Relaxed structures: Zn2SSe

Biaxial strain was applied to Zn2SSe in the (0001) plane. Positive strain is tensile. The atoms and the rest of the lattice relaxed, so that the only stress is the imposed one.

Zn2SSe (P3m1), -3% biaxial strain in the (0001) plane, relaxed in PBE (VASP):
{"group": "P3m1", "cell": {"a": 3.83, "c": 6.598}, "sites": [["S", "1b", "1/3", "2/3", 0.3721], ["Se", "1c", "2/3", "1/3", 0.8683], ["Zn", "1b", "1/3", "2/3", 0.0165], ["Zn", "1c", "2/3", "1/3", 0.4931]]}

Zn2SSe (P3m1), -4.5% biaxial strain in the (0001) plane, relaxed in PBE (VASP):
{"group": "P3m1", "cell": {"a": 3.771, "c": 6.658}, "sites": [["S", "1b", "1/3", "2/3", 0.3698], ["Se", "1c", "2/3", "1/3", 0.8658], ["Zn", "1b", "1/3", "2/3", 0.0189], ["Zn", "1c", "2/3", "1/3", 0.4955]]}

Zn2SSe (P3m1), -4.5% biaxial strain in the (0001) plane, other dimensions held, relaxed in PBE (VASP):
{"group": "P3m1", "cell": {"a": 3.771, "c": 6.484}, "sites": [["S", "1b", "1/3", "2/3", 0.3722], ["Se", "1c", "2/3", "1/3", 0.8673], ["Zn", "1b", "1/3", "2/3", 0.0173], ["Zn", "1c", "2/3", "1/3", 0.4932]]}
